Relaxed structures: Ge3Si3N8

In Ge3Si3N8, one Si atom in 6 was replaced by B or Ga. All runs used one cell of 28 atoms, in which the atoms and the lattice relaxed.

B substituting for Si in Ge3Si3N8 (R3), 1 in 6, spin-polarized, relaxed in PBE (VASP):
28
Lattice="4.6953 2.7064 -3.8383 -4.6913 2.7017 -3.8366 0.002 5.3854 3.8215" pbc="T T T"
N 0.008 5.437 -7.337
N 0.024 5.4 -4.465
Ge 0.637 7.11 -4.36
Ge 1.21 4.032 -4.338
Ge -1.742 5.009 -4.249
Si -1.157 9.443 -3.368
Si -2.91 2.41 -3.316
N -0.311 7.939 -2.953
N 2.376 4.405 -2.938
N -1.995 3.831 -2.829
Ge 0.539 1.783 -2.363
Ge -3.481 6.773 -2.399
N 2.381 1.67 -2.071
N -4.445 5.232 -2.117
N 2.066 9.284 -2.131
N -0.07 5.308 -1.571
Si -0.593 7.006 -1.454
B -1.178 4.028 -1.436
Si 1.691 5.045 -1.436
N -0.409 2.67 -1.035
N 2.613 6.519 -1.038
N -2.296 7.107 -1.008
N -2.222 4.343 -0.295
N 2.064 3.911 -0.175
N 0.253 7.885 -0.21
Si -0.619 1.728 0.445
N 0.012 5.425 1.314
Ge -1.75 4.988 1.366
